Relaxed structures: MgTi5

Hydrostatic pressure was applied to MgTi5. The atoms and the lattice relaxed at each pressure.

MgTi5 (P-6m2), relaxed in optB88-vdW (Quantum ESPRESSO):
{"group": "P-6m2", "cell": {"a": 2.939, "c": 14.251}, "sites": [["Mg", "1a", 0, 0, 0], ["Ti", "1d", "1/3", "2/3", 0.5], ["Ti", "2g", 0, 0, 0.3372], ["Ti", "2h", "1/3", "2/3", 0.1811]]}

MgTi5 (P-6m2), relaxed in r2SCAN+D3(BJ)-ATM (our DFT code):
{"group": "P-6m2", "cell": {"a": 2.94, "c": 14.223}, "sites": [["Mg", "1a", 0, 0, 0], ["Ti", "1d", "1/3", "2/3", 0.5], ["Ti", "2g", 0, 0, 0.3367], ["Ti", "2h", "1/3", "2/3", 0.1809]]}

MgTi5 (P-6m2), relaxed in MS-PBEl (VASP):
{"group": "P-6m2", "cell": {"a": 2.961, "c": 14.359}, "sites": [["Mg", "1a", 0, 0, 0], ["Ti", "1d", "1/3", "2/3", 0.5], ["Ti", "2g", 0, 0, 0.3367], ["Ti", "2h", "1/3", "2/3", 0.1807]]}

MgTi5 (P-6m2), relaxed in HSE06 (our DFT code):
{"group": "P-6m2", "cell": {"a": 2.946, "c": 14.291}, "sites": [["Mg", "1a", 0, 0, 0], ["Ti", "1d", "1/3", "2/3", 0.5], ["Ti", "2g", 0, 0, 0.335], ["Ti", "2h", "1/3", "2/3", 0.1813]]}

MgTi5 (P-6m2), relaxed in HSE03 (our DFT code):
{"group": "P-6m2", "cell": {"a": 2.948, "c": 14.296}, "sites": [["Mg", "1a", 0, 0, 0], ["Ti", "1d", "1/3", "2/3", 0.5], ["Ti", "2g", 0, 0, 0.3353], ["Ti", "2h", "1/3", "2/3", 0.1813]]}

MgTi5 (P-6m2), at 5 GPa, relaxed in r2SCAN (our DFT code):
{"group": "P-6m2", "cell": {"a": 2.909, "c": 14.074}, "sites": [["Mg", "1a", 0, 0, 0], ["Ti", "1d", "1/3", "2/3", 0.5], ["Ti", "2g", 0, 0, 0.3364], ["Ti", "2h", "1/3", "2/3", 0.1798]]}

MgTi5 (P-6m2), at 5 GPa, relaxed in PBEsol (our DFT code):
{"group": "P-6m2", "cell": {"a": 2.874, "c": 13.97}, "sites": [["Mg", "1a", 0, 0, 0], ["Ti", "1d", "1/3", "2/3", 0.5], ["Ti", "2g", 0, 0, 0.337], ["Ti", "2h", "1/3", "2/3", 0.1799]]}

MgTi5 (P-6m2), at 5 GPa, relaxed in optB88-vdW (Quantum ESPRESSO):
{"group": "P-6m2", "cell": {"a": 2.89, "c": 14.041}, "sites": [["Mg", "1a", 0, 0, 0], ["Ti", "1d", "1/3", "2/3", 0.5], ["Ti", "2g", 0, 0, 0.3367], ["Ti", "2h", "1/3", "2/3", 0.1794]]}

MgTi5 (P-6m2), at 5 GPa, relaxed in r2SCAN+D3(BJ)-ATM (our DFT code):
{"group": "P-6m2", "cell": {"a": 2.895, "c": 14.012}, "sites": [["Mg", "1a", 0, 0, 0], ["Ti", "1d", "1/3", "2/3", 0.5], ["Ti", "2g", 0, 0, 0.3365], ["Ti", "2h", "1/3", "2/3", 0.1795]]}

MgTi5 (P-6m2), at 5 GPa, relaxed in MS-PBEl (VASP):
{"group": "P-6m2", "cell": {"a": 2.915, "c": 14.128}, "sites": [["Mg", "1a", 0, 0, 0], ["Ti", "1d", "1/3", "2/3", 0.5], ["Ti", "2g", 0, 0, 0.3364], ["Ti", "2h", "1/3", "2/3", 0.1796]]}

MgTi5 (P-6m2), at 5 GPa, relaxed in HSE06 (our DFT code):
{"group": "P-6m2", "cell": {"a": 2.904, "c": 14.079}, "sites": [["Mg", "1a", 0, 0, 0], ["Ti", "1d", "1/3", "2/3", 0.5], ["Ti", "2g", 0, 0, 0.3347], ["Ti", "2h", "1/3", "2/3", 0.1798]]}

MgTi5 (P-6m2), at 5 GPa, relaxed in HSE03 (our DFT code):
{"group": "P-6m2", "cell": {"a": 2.905, "c": 14.083}, "sites": [["Mg", "1a", 0, 0, 0], ["Ti", "1d", "1/3", "2/3", 0.5], ["Ti", "2g", 0, 0, 0.335], ["Ti", "2h", "1/3", "2/3", 0.1798]]}

MgTi5 (P-6m2), at 10 GPa, relaxed in r2SCAN (our DFT code):
{"group": "P-6m2", "cell": {"a": 2.869, "c": 13.893}, "sites": [["Mg", "1a", 0, 0, 0], ["Ti", "1d", "1/3", "2/3", 0.5], ["Ti", "2g", 0, 0, 0.3362], ["Ti", "2h", "1/3", "2/3", 0.1786]]}

MgTi5 (P-6m2), at 10 GPa, relaxed in PBEsol (our DFT code):
{"group": "P-6m2", "cell": {"a": 2.833, "c": 13.807}, "sites": [["Mg", "1a", 0, 0, 0], ["Ti", "1d", "1/3", "2/3", 0.5], ["Ti", "2g", 0, 0, 0.3367], ["Ti", "2h", "1/3", "2/3", 0.1786]]}

MgTi5 (P-6m2), at 10 GPa, relaxed in optB88-vdW (Quantum ESPRESSO):
{"group": "P-6m2", "cell": {"a": 2.848, "c": 13.873}, "sites": [["Mg", "1a", 0, 0, 0], ["Ti", "1d", "1/3", "2/3", 0.5], ["Ti", "2g", 0, 0, 0.3364], ["Ti", "2h", "1/3", "2/3", 0.178]]}

MgTi5 (P-6m2), at 10 GPa, relaxed in r2SCAN+D3(BJ)-ATM (our DFT code):
{"group": "P-6m2", "cell": {"a": 2.856, "c": 13.839}, "sites": [["Mg", "1a", 0, 0, 0], ["Ti", "1d", "1/3", "2/3", 0.5], ["Ti", "2g", 0, 0, 0.3362], ["Ti", "2h", "1/3", "2/3", 0.1784]]}

MgTi5 (P-6m2), at 10 GPa, relaxed in MS-PBEl (VASP):
{"group": "P-6m2", "cell": {"a": 2.875, "c": 13.927}, "sites": [["Mg", "1a", 0, 0, 0], ["Ti", "1d", "1/3", "2/3", 0.5], ["Ti", "2g", 0, 0, 0.3362], ["Ti", "2h", "1/3", "2/3", 0.1784]]}

MgTi5 (P-6m2), at 10 GPa, relaxed in HSE06 (our DFT code):
{"group": "P-6m2", "cell": {"a": 2.867, "c": 13.9}, "sites": [["Mg", "1a", 0, 0, 0], ["Ti", "1d", "1/3", "2/3", 0.5], ["Ti", "2g", 0, 0, 0.3346], ["Ti", "2h", "1/3", "2/3", 0.1786]]}

MgTi5 (P-6m2), at 10 GPa, relaxed in HSE03 (our DFT code):
{"group": "P-6m2", "cell": {"a": 2.868, "c": 13.905}, "sites": [["Mg", "1a", 0, 0, 0], ["Ti", "1d", "1/3", "2/3", 0.5], ["Ti", "2g", 0, 0, 0.3348], ["Ti", "2h", "1/3", "2/3", 0.1786]]}

MgTi5 (P-6m2), at 15 GPa, relaxed in r2SCAN (our DFT code):
{"group": "P-6m2", "cell": {"a": 2.833, "c": 13.744}, "sites": [["Mg", "1a", 0, 0, 0], ["Ti", "1d", "1/3", "2/3", 0.5], ["Ti", "2g", 0, 0, 0.336], ["Ti", "2h", "1/3", "2/3", 0.1777]]}

MgTi5 (P-6m2), at 15 GPa, relaxed in PBEsol (our DFT code):
{"group": "P-6m2", "cell": {"a": 2.797, "c": 13.668}, "sites": [["Mg", "1a", 0, 0, 0], ["Ti", "1d", "1/3", "2/3", 0.5], ["Ti", "2g", 0, 0, 0.3365], ["Ti", "2h", "1/3", "2/3", 0.1775]]}

MgTi5 (P-6m2), at 15 GPa, relaxed in optB88-vdW (Quantum ESPRESSO):
{"group": "P-6m2", "cell": {"a": 2.811, "c": 13.734}, "sites": [["Mg", "1a", 0, 0, 0], ["Ti", "1d", "1/3", "2/3", 0.5], ["Ti", "2g", 0, 0, 0.3362], ["Ti", "2h", "1/3", "2/3", 0.177]]}

MgTi5 (P-6m2), at 15 GPa, relaxed in r2SCAN+D3(BJ)-ATM (our DFT code):
{"group": "P-6m2", "cell": {"a": 2.821, "c": 13.694}, "sites": [["Mg", "1a", 0, 0, 0], ["Ti", "1d", "1/3", "2/3", 0.5], ["Ti", "2g", 0, 0, 0.3361], ["Ti", "2h", "1/3", "2/3", 0.1775]]}

MgTi5 (P-6m2), at 15 GPa, relaxed in MS-PBEl (VASP):
{"group": "P-6m2", "cell": {"a": 2.839, "c": 13.773}, "sites": [["Mg", "1a", 0, 0, 0], ["Ti", "1d", "1/3", "2/3", 0.5], ["Ti", "2g", 0, 0, 0.3361], ["Ti", "2h", "1/3", "2/3", 0.1776]]}

MgTi5 (P-6m2), at 15 GPa, relaxed in HSE06 (our DFT code):
{"group": "P-6m2", "cell": {"a": 2.834, "c": 13.75}, "sites": [["Mg", "1a", 0, 0, 0], ["Ti", "1d", "1/3", "2/3", 0.5], ["Ti", "2g", 0, 0, 0.3344], ["Ti", "2h", "1/3", "2/3", 0.1778]]}

MgTi5 (P-6m2), at 15 GPa, relaxed in HSE03 (our DFT code):
{"group": "P-6m2", "cell": {"a": 2.834, "c": 13.754}, "sites": [["Mg", "1a", 0, 0, 0], ["Ti", "1d", "1/3", "2/3", 0.5], ["Ti", "2g", 0, 0, 0.3346], ["Ti", "2h", "1/3", "2/3", 0.1777]]}
